Tetragonal Ti3PtAu2 from first principles

Ti3PtAu2 was modelled from Sc3PtNi2 (P4/mmm) by replacing Ni by Au, then replacing Sc by Ti.

How was it computed?
The geometry is from r2SCAN (our DFT code, 500 eV cutoff) under symmetry constraints. Values from the hybrid HSE06 (our DFT code) and PBEsol (VASP) follow a separate relaxation.

Computing times, on virtual CPUs of a shared AMD EPYC server
Method | k-points | One run
r2SCAN (our DFT code) | 11×11×4 | 67 s on 1 CPU
r2SCAN (VASP) | 11×11×4 | not given
PBEsol (VASP) | 11×11×4 | not given
r2SCAN+SOC (VASP) | 11×11×4 | not given
r2SCAN (our DFT code, second run) | 11×11×4 | 63 s on 1 CPU
OFR2 (VASP) | 11×11×4 | not given
HSE06 (our DFT code) | 9×9×3 | 80 s on 6 CPUs
PBEsol+DMFT (w2dynamics) | 12×12×4 | not given
One run is the wall time to compute the 6-atom cell from scratch, at fixed geometry with those k-points, plus any analysis of its bands, orbitals and charges, which differs between methods. DMFT's k-points and times are for primitive cells, which can have fewer atoms, and one run covers its bands and all the iterations of its loop.

A machine-learned potential finds that this structure, once disturbed, distorts and gains at least 36 meV per atom. r2SCAN tends to overstate a metal's moments. HSE06 tends to make a metal's bands too wide and its moments too large, so a GGA is often nearer to measurement. The density of states is a broadened average over interpolated bands, and can be 20% or more from the value at the Fermi level itself. Bulk Ti3PtAu2 was computed with parallel spins. At its relaxed geometry under PBEsol, the lower of two antiparallel starts ends within 15 meV per magnetic atom, so the true order is left open. That test may not hold for r2SCAN, which finds much larger moments.

Where are the atoms?
data_Ti3PtAu2
_symmetry_space_group_name_H-M 'P4/mmm'
_symmetry_Int_Tables_number 123
_cell_length_a 3.291
_cell_length_b 3.291
_cell_length_c 9.309
_cell_angle_alpha 90
_cell_angle_beta 90
_cell_angle_gamma 90
loop_
_atom_site_label
_atom_site_fract_x
_atom_site_fract_y
_atom_site_fract_z
Ti1 0 0 0
Ti2 0 0 0.3439
Au1 0.5 0.5 0.1778
Pt1 0.5 0.5 0.5

What does the calculation predict?
Method | Formation energy (eV/atom) | Spin moment per atom (μB) | Volume per atom (Å³) | Density of states at E_F (states/eV per atom)
r2SCAN | −0.537 | 0.48 | 16.80 | 1.09
HSE06 | −0.538 | 0.56 | 16.93 | 0.64
PBEsol | −0.501 | 0.13 | 16.27 | 1.39

It has no band gap in r2SCAN, and the states at the Fermi level are mainly Ti d. It has none in HSE06 either. LDA in our DFT code has no result, as it relaxes the crystal to another structure. Dynamical mean-field theory (PBEsol+DMFT in w2dynamics; U = 3.7 eV and J = 0.57 eV on Ti d) describes the paramagnet at 600 K. Such results depend on U and J. The paramagnet is a Fermi liquid. It has a mass enhancement of 1.4 and no large unscreened d moment.

What is known of its stability?
At 0 K, HSE06 finds no imaginary vibration at the zone centre, though the machine-learned potential MACE-MPA-0 finds it unstable against strain.